MgHgHF3 (Cmcm)

MgHgHF3 was modelled from MgZnHF3 (Cmcm; itself made from MgF2 by substitution) by replacing Zn by Hg.

We optimised the atoms and lattice with plane-wave PBEsol in GPAW, keeping the symmetry. We then ran the hybrid HSE03 (VASP) and SCAN (GPAW) on the result. For comparison we relaxed it with the machine-learned potential SevenNet-0.

Computing times, on virtual CPUs of a shared server
Method | k-points | One run
PBEsol (GPAW) | 6×6×4 | 5 min on 2 CPUs
SCAN (GPAW) | 6×6×4 | 5.4 min on 8 CPUs
HSE03 (VASP) | 3×3×2 | not given
SevenNet-0 | n/a | under 1 s on 1 CPU
One run is the wall time to compute the 12-atom cell from scratch, at fixed geometry with those k-points, plus any analysis of its bands, orbitals and charges, which differs between methods.

A machine-learned potential finds that this structure, once disturbed, distorts and gains at least 130 meV per atom. The HSE03 k-mesh misses a band edge, which was reached by a step of 0.14 eV along the PBEsol bands. Spin-orbit coupling is left out of the properties listed below, though the crystal holds Hg. In PBEsol, the conduction edge lies off the points of symmetry and was only roughly located, which at times puts the electron mass 10% or more off.

data_MgHgHF3
_symmetry_space_group_name_H-M 'Cmcm'
_symmetry_Int_Tables_number 63
_cell_length_a 7.16
_cell_length_b 6.186
_cell_length_c 7.193
_cell_angle_alpha 90
_cell_angle_beta 90
_cell_angle_gamma 90
loop_
_atom_site_label
_atom_site_fract_x
_atom_site_fract_y
_atom_site_fract_z
H1 0 0.1988 0.25
F1 0.2618 0 0
F2 0 0.1777 0.75
Mg1 0 0 0
Hg1 0 0.4654 0.25

Mg has 4 F at 1.87 to 2.11 Å.

At 0 K, SevenNet-0 finds it unstable against strain.

Property | Method and value
Band gap (eV) | PBEsol gives 2.87, HSE03 gives 4.22, SCAN gives 3.37
Formation energy (eV/atom) | PBEsol gives −1.844, SevenNet-0 gives −1.769
Volume per atom (Å³) | PBEsol gives 13.27, SevenNet-0 gives 14.17
Harmonic-mean electron mass (m_e) | PBEsol gives 0.665
Harmonic-mean hole mass (m_e) | PBEsol gives 2.01

In PBEsol the gap is indirect; the valence edge is mainly F p and Hg d.